Crystal record: ZrMoWN3 (Cmc21)

This crystal was derived from ZrMo2N3 (Cmc21; itself made from MoN by substitution) by replacing 50% of the Mo by W in an ordered pattern.

How was it computed?
Structure relaxed by r2SCAN in the program VASP. Relaxed separately: PBEsol (VASP) and the machine-learned potential PET-MAD-S 1.6.

Computing times, on virtual CPUs of a shared Intel Xeon server
Method | k-points | One run
r2SCAN (VASP) | 10×5×10 | not given
r2SCAN (GPAW) | 10×5×10 | 33 min on 8 CPUs
PBEsol (VASP) | 10×5×10 | not given
rSCAN (Quantum ESPRESSO) | 10×5×10 | not given
PET-MAD-S 1.6 | n/a | under 1 s on 1 CPU
One run is the wall time to compute the 12-atom cell from scratch, at fixed geometry with those k-points, plus any analysis of its bands, orbitals and charges, which differs between methods.

The density of states is a broadened average over interpolated bands, and can be 20% or more from the value at the Fermi level itself.

Where are the atoms?
Orthorhombic, Cmc21 (No. 36), with a = 2.958 Å, b = 15.063 Å, c = 5.817 Å
N 4a (0, 0.1127, 0.246), 4a (0, 0.4481, 0.251), 4a (0, 0.2195, 0.754)
Zr 4a (0, 0.6665, 0.500)
W 4a (0, 0.3412, 0.499)
Mo 4a (0, 0.0059, 0.001)

What does the calculation predict?
Property | r2SCAN | PBEsol | PET-MAD-S 1.6
Formation energy (eV/atom) | −0.808 | −0.887 | −0.800
Volume per atom (Å³) | 10.80 | 10.56 | 10.82
Bulk modulus (GPa) | n/a | n/a | 272
Density of states within 0.4 eV of E_F (states/eV per atom) | 0.28 | 0.30 | n/a

It has no band gap in r2SCAN, and the states at the Fermi level are mainly Mo d, W d and Zr d.

What is known of its stability?
At 0 K, PET-MAD-S 1.6 finds it unstable, with imaginary vibration in a supercell of 24 atoms (down to 167i cm⁻¹).